Relaxed structures: Sn2TeSSe2

Sheets with different numbers of (001) layers were taken from layered Sn2TeSSe2, stacked as in the bulk. Indices refer to the conventional cell of the ordered crystal (P2/m). Each sheet stands free in vacuum, and its atoms and in-plane lattice relaxed.

Sn2TeSSe2 (P2/m), relaxed in PBE+D3(BJ) (VASP):
{"group": "P2/m", "cell": {"a": 6.702, "b": 3.869, "c": 12.093, "beta": 90.79}, "sites": [["S", "2m", 0.3324, 0, 0.1167], ["Se", "2m", 0.3281, 0, 0.6351], ["Se", "2n", 0.168, 0.5, 0.8971], ["Sn", "2m", 0.0023, 0, 0.2347], ["Sn", "2n", 0.4971, 0.5, 0.7661], ["Te", "2n", 0.1754, 0.5, 0.3878]]}

A sheet of Sn2TeSSe2 (P2/m), 1 layer, relaxed in PBE+D3(BJ) (VASP):
6
Lattice="3.7892 0 0 0 6.6964 0 0 0 16.4528" pbc="T T F"
Se 1.895 1.166 6.455
S 0 4.475 6.678
Sn 0 0.043 8.046
Sn 1.895 3.37 8.118
Se 0 2.215 9.69
Te 1.895 5.583 9.998

A sheet of Sn2TeSSe2 (P2/m), 2 layers, relaxed in PBE+D3(BJ) (VASP):
12
Lattice="3.7953 0 0 0 6.7135 0 0 0 22.6306" pbc="T T F"
Se 1.898 1.223 6.42
S 0 4.565 6.614
Sn 0 0.104 8.025
Sn 1.898 3.445 8.039
Se 0 2.316 9.636
Te 1.898 5.635 9.942
Te 1.898 1.288 12.689
Se 0 4.607 12.995
Sn 0 0.105 14.606
Sn 1.898 3.478 14.591
S 0 2.358 16.016
Se 1.898 5.699 16.211
